Computed properties of TiAgCuAl (F-43m)

This crystal was derived from ScAgCuAl (F-43m) by replacing Sc by Ti.

Method
The geometry is from r2SCAN (VASP, 500 eV cutoff) under symmetry constraints. Single-point runs followed with RPA@r2SCAN (VASP). Values from the hybrid HSE06 (VASP) and PBEsol (VASP) follow a separate relaxation.

Computing times, on virtual CPUs of a shared Intel Xeon server
Method | k-points | One run
r2SCAN (VASP) | 10×10×10 | 2.4 min on 1 CPU
PBEsol (VASP) | 10×10×10 | 26 s on 1 CPU
MS1 (VASP) | 10×10×10 | 5.3 min on 1 CPU
SCAN (VASP) | 10×10×10 | 4.4 min on 1 CPU
HSE06 (VASP) | 8×8×8 | 3.9 min on 16 CPUs
RPA@r2SCAN (VASP) | n/a | 43 min on 16 CPUs
One run is the wall time to compute the 4-atom cell from scratch, at fixed geometry with those k-points, plus any analysis of its bands, orbitals and charges, which differs between methods. HSE06 (VASP) takes its exact exchange from every second k-point along each axis. The RPA's time for a cell covers about twenty starts of its program, on the primitive cell and several k-meshes, which count as one run.

The RPA's numerical error is about 5 meV per atom in a crystal with a clear gap and 15 in one without, or at times three times that, so it doesn't resolve smaller differences. The Fermi velocity is from interpolated bands, which at times puts it 10 to 20% too low. HSE06 tends to make a metal's bands too wide and its moments too large, so a GGA is often nearer to measurement. The density of states is a broadened average over interpolated bands, and can be 20% or more from the value at the Fermi level itself.

Structure
The crystal is cubic (F-43m). Its primitive cell in extended XYZ format, in Å:
4
Lattice="0 3.1063 3.1063 3.1063 0 3.1063 3.1063 3.1063 0" pbc="T T T"
Al 3.106 3.106 3.106
Ti 0 0 0
Cu 4.659 4.659 4.659
Ag 1.553 1.553 1.553

Stability
At 0 K, PBEsol finds no imaginary vibration at the zone centre.

Properties
Property | Method and value
Formation energy (eV/atom) | r2SCAN gives −0.159, HSE06 gives −0.126, PBEsol gives −0.180, RPA@r2SCAN gives −0.136
Volume per atom (Å³) | r2SCAN gives 14.99, HSE06 gives 15.07, PBEsol gives 14.75
Bulk modulus (GPa) | r2SCAN gives 137, PBEsol gives 137
Density of states at E_F (states/eV per atom) | r2SCAN gives 0.45, HSE06 gives 0.36, PBEsol gives 0.49
Shear modulus (GPa) | r2SCAN gives 41, PBEsol gives 40
Highest phonon at Γ (cm⁻¹) | PBEsol gives 258
Mean Fermi velocity (10⁵ m/s) | r2SCAN gives 4.8, HSE06 gives 6.2, PBEsol gives 4.4

It has no band gap in r2SCAN, and the states at the Fermi level are mainly Ti d. It has none in HSE06 either.